Relaxed structures: Ca2Ru2O7

In Ca2Ru2O7, one Ca atom in 8 was replaced by Ga or Gd. All runs used one cell of 44 atoms, in which the atoms and the lattice relaxed.

Ca2Ru2O7 (I41/amd), relaxed in PBEsol:
{"group": "I4_1/amd", "origin": 2, "cell": {"a": 7.163, "c": 10.128}, "sites": [["Ca", "8c", 0, 0, 0], ["O", "4a", 0, 0.25, 0.875], ["O", "8e", 0, 0.25, 0.1821], ["O", "16g", 0.1928, 0.0572, 0.375], ["Ru", "8d", 0, 0, 0.5]]}

Ga substituting for Ca in Ca2Ru2O7 (I41/amd), 1 in 8, relaxed in PBEsol:
44
Lattice="0.0432 -5.0257 -5.0257 0.0008 -5.0692 5.0692 -10.1012 0.044 0.0423" pbc="T T T"
Ca -6.219 -6.23 -3.668
Ga -3.995 -3.87 -3.307
O -10.056 -5.008 -3.017
O -2.738 -2.697 -2.691
O -2.564 -5.516 -2.569
O -5.486 -2.564 -2.565
O -7.555 -4.443 -2.47
O -4.973 -4.958 -1.974
Ca -8.853 -6.277 -1.262
Ca -1.215 -3.826 -1.332
Ca -6.214 -8.769 -1.204
Ru -3.718 -6.33 -1.221
Ru -6.321 -3.727 -1.192
O -2.439 -7.549 -0.679
O -7.556 -2.456 -0.664
O -10.034 -8.116 0.038
O -5.054 -6.853 -0.006
O -0.032 -5.082 -0.009
O -3.135 -5.032 0.015
O -5.048 -2.953 0.036
O -10.064 -1.938 0.043
O -6.944 -4.955 0.095
O -4.715 -9.786 0.309
O -2.524 -2.533 0.596
O -7.554 -7.531 0.691
Ru -1.268 -1.277 1.229
Ru -8.799 -8.803 1.321
Ca -1.245 -6.37 1.265
Ru -6.282 -6.274 1.285
Ru -3.776 -3.789 1.27
Ca -8.875 -3.793 1.366
O -5.037 -5.033 2.123
O -2.51 -4.574 2.519
O -4.524 -2.533 2.546
O -0.537 -2.545 2.5
O -9.618 -7.548 2.569
O -7.525 -5.589 2.584
O -7.528 -2.495 2.559
O -10.062 -5.028 3.064
Ru -8.826 -6.292 3.84
Ca -3.781 -6.254 3.821
Ru -1.26 -3.822 3.777
O -1.813 -5.126 4.995
O -8.092 -5.036 5.1

Ga substituting for Ca in Ca2Ru2O7 (I41/amd), 1 in 8, relaxed in r2SCAN:
44
Lattice="0.044 -5.0414 -5.039 0.0029 -5.088 5.0856 -10.1333 0.0469 0.041" pbc="T T T"
Ca -6.235 -6.247 -3.683
Ga -4.06 -3.835 -3.316
O -10.077 -5.023 -3.036
O -2.758 -2.721 -2.706
O -2.541 -5.57 -2.551
O -7.57 -4.443 -2.48
O -4.974 -4.964 -1.985
Ca -8.882 -6.298 -1.262
Ca -1.224 -3.833 -1.332
Ca -6.232 -8.797 -1.206
Ru -3.717 -6.353 -1.221
Ru -6.342 -3.739 -1.192
Ru -8.853 -1.226 -1.231
O -2.448 -7.58 -0.662
O -7.578 -2.462 -0.659
O -10.061 -8.141 0.039
O -5.076 -6.871 -0.014
O -3.152 -5.051 0.021
O -0.038 -5.102 -0.007
O -5.065 -2.961 0.035
O -10.093 -1.946 0.041
O -6.972 -4.969 0.09
O -4.725 -9.805 0.32
O -2.528 -2.541 0.566
O -7.577 -7.553 0.69
Ru -1.272 -1.284 1.236
Ru -8.821 -8.833 1.324
Ca -1.246 -6.403 1.274
Ru -6.306 -6.285 1.283
Ru -3.781 -3.802 1.272
Ca -8.906 -3.799 1.363
O -5.056 -5.05 2.123
O -5.501 -7.652 2.509
O -2.517 -4.583 2.53
O -0.546 -2.565 2.503
O -4.523 -2.538 2.55
O -9.64 -7.577 2.58
O -7.551 -5.616 2.589
O -7.551 -2.501 2.564
O -10.091 -5.048 3.085
Ca -3.79 -6.275 3.843
Ru -1.265 -3.841 3.797
O -1.811 -5.145 5.02
O -8.103 -5.052 5.114

Gd substituting for Ca in Ca2Ru2O7 (I41/amd), 1 in 8, spin-polarized, relaxed in PBEsol:
{"group": "P2/m", "cell": {"a": 7.179, "b": 7.155, "c": 10.134, "beta": 90.02}, "sites": [["Ca", "1b", 0, 0.5, 0], ["Ca", "1c", 0, 0, 0.5], ["Ca", "1e", 0.5, 0.5, 0], ["Ca", "4o", 0.2491, 0.2504, 0.7526], ["Gd", "1g", 0.5, 0, 0.5], ["O", "2m", 0.25, 0, 0.9291], ["O", "2m", 0.2532, 0, 0.6241], ["O", "2m", 0.2541, 0, 0.327], ["O", "2n", 0.2494, 0.5, 0.8772], ["O", "2n", 0.2508, 0.5, 0.5658], ["O", "2n", 0.2546, 0.5, 0.1901], ["O", "4o", 0.0562, 0.3045, 0.3751], ["O", "4o", 0.0578, 0.1911, 0.1253], ["O", "4o", 0.4414, 0.192, 0.1249], ["O", "4o", 0.449, 0.2979, 0.3764], ["Ru", "1a", 0, 0, 0], ["Ru", "1d", 0.5, 0, 0], ["Ru", "1f", 0, 0.5, 0.5], ["Ru", "1h", 0.5, 0.5, 0.5], ["Ru", "4o", 0.2497, 0.2504, 0.2499]]}
